Crystal record: Ti3Mo4 (R3m)

This crystal was built from Nb3Mo4 (R3m) by replacing Nb by Ti.

The DFT code relaxed the cell in r2SCAN, with the DFT code's soft PAW datasets, plane waves to 500 eV, Gaussian smearing of 0.1 eV. A copy was also relaxed with PBEsol.

Computing times, on virtual CPUs of a shared AMD EPYC server
Method | k-points | One run
r2SCAN | 9×9×9 | 80 s on 1 CPU
PBEsol | 9×9×9 | 57 s on 1 CPU
HSE06 | 7×7×7 | 92 s on 6 CPUs
One run is the wall time to compute the 7-atom cell from scratch, at fixed geometry with those k-points, plus any analysis of its bands, orbitals and charges, which differs between methods.

The resistivity is only the part that phonons cause in a perfect, ordered crystal, by the Boltzmann equation with harmonic phonons and no thermal expansion. In tests, half of 74 compounds measured 1.1 to 2 times r2SCAN's value, or 1.2 to 2.1 times PBEsol's, in part from their defects. A quarter measured more, carbides often several times as much, and a few about a third less than was computed. With a mean free path under about 3 nm a real metal's resistivity begins to saturate. That is left out, and may be why PBEsol puts titanium's and vanadium's about 25% high. Vanadium's is 60% high in r2SCAN, which makes its coupling too strong. The mean over directions is the inverse of the mean conductivity, and is near a polycrystal's value.

data_Ti3Mo4
_symmetry_space_group_name_H-M 'R3m'
_symmetry_Int_Tables_number 160
_cell_length_a 4.496
_cell_length_b 4.496
_cell_length_c 18.974
_cell_angle_alpha 90
_cell_angle_beta 90
_cell_angle_gamma 120
loop_
_atom_site_label
_atom_site_fract_x
_atom_site_fract_y
_atom_site_fract_z
Ti1 0 0 0.9999
Ti2 0 0 0.8496
Ti3 0 0 0.5755
Mo1 0 0 0.7136
Mo2 0 0 0.4252
Mo3 0 0 0.2798
Mo4 0 0 0.1445

Method | Formation energy (eV/atom) | Volume per atom (Å³) | Resistivity from phonons at 300 K (mean over directions), in μΩ cm | Bulk modulus (GPa)
r2SCAN | −0.103 | 15.82 | 43.64 | n/a
PBEsol | −0.116 | 15.42 | 37.18 | 198

It has no band gap in r2SCAN, and the states at the Fermi level are mainly Ti d and Mo d. It has none in HSE06 either.

At 0 K, r2SCAN finds no imaginary vibration in a supercell of 448 atoms.